Crystal record: Cu2MnSiSe4 (Fmm2)

This crystal was modelled from Cu2FeSiSe4 (I-42m) by replacing Fe by Mn.

How was it computed?
Our DFT code relaxed the cell in PBEsol, with our DFT code's soft PAW datasets, plane waves to 420 eV, Gaussian smearing of 0.1 eV. That geometry also served for the hybrid HSE06 (our DFT code). A copy was also relaxed with the machine-learned potential SevenNet-0.

Computing times, on virtual CPUs of a shared AMD EPYC server
Method | k-points | One run
PBEsol (our DFT code) | 5×5×4 | 3.5 min on 2 CPUs
r2SCAN (VASP) | 5×5×4 | not given
OFR2 (VASP) | 5×5×4 | not given
HSE06 (our DFT code) | 5×5×4 | 4.7 min on 16 CPUs
SevenNet-0 | n/a | under 1 s on 1 CPU
PBEsol+DMFT (w2dynamics) | 6×6×6 | not given
One run is the wall time to compute the 16-atom cell from scratch, at fixed geometry with those k-points, plus any analysis of its bands, orbitals and charges, which differs between methods. DMFT's k-points and times are for primitive cells, which can have fewer atoms, and one run covers its bands and all the iterations of its loop.

To within 0.02 Å, the relaxed crystal has the higher symmetry I-42m. In a test of crystals so near a higher symmetry, about one in twenty had stopped over 1 meV per atom short of its minimum. The formation energy's elemental references include antiferromagnetic fcc Mn. Bulk Cu2MnSiSe4 was computed with one antiparallel order, which can lower its symmetry. At its relaxed geometry under PBEsol, the parallel order ends within 15 meV per magnetic atom, so the true order is left open.

Where are the atoms?
The crystal is orthorhombic (Fmm2). Its 16-atom cell in fractional coordinates:
a, b, c = 6.687, 6.687, 7.886 Å; α, β, γ = 90°, 90°, 72.22°
Si 0.5 0.5 0
Si 0 0 0.5
Mn 0.9999 0.9999 0
Mn 0.4999 0.4999 0.5
Cu 0.5 0 0.75
Cu 0 0.5 0.75
Cu 0 0.5 0.25
Cu 0.5 0 0.25
Se 0.3918 0.8631 0
Se 0.8726 0.8726 0.7353
Se 0.8631 0.3918 0
Se 0.3726 0.3726 0.7647
Se 0.8918 0.3631 0.5
Se 0.3726 0.3726 0.2353
Se 0.3631 0.8918 0.5
Se 0.8726 0.8726 0.2647

What is known of its stability?
At 0 K, SevenNet-0 finds no imaginary vibration in a supercell of 64 atoms.

What does the calculation predict?
Property | Method and value
Band gap (eV) | PBEsol gives 0.44, HSE06 gives 1.82
Formation energy (eV/atom) | PBEsol gives −0.288, SevenNet-0 gives −0.347
Volume per atom (Å³) | PBEsol gives 20.99, SevenNet-0 gives 22.09
Bulk modulus (GPa) | SevenNet-0 gives 60

In PBEsol the gap is direct; the valence edge is mainly Se p and Cu d. Dynamical mean-field theory (PBEsol+DMFT in w2dynamics; U = 6 eV and J = 0.76 eV on Mn d; a static U of 3 eV on Se p) describes the paramagnet at 600 K. Such results depend on U and J, and a gap is typically 0.6 eV off. The paramagnet is an insulator, whose states are 8% Mn d just below the gap and 6% just above. It has a gap of about 1.4 eV and unscreened d moments of up to 4.8 μB.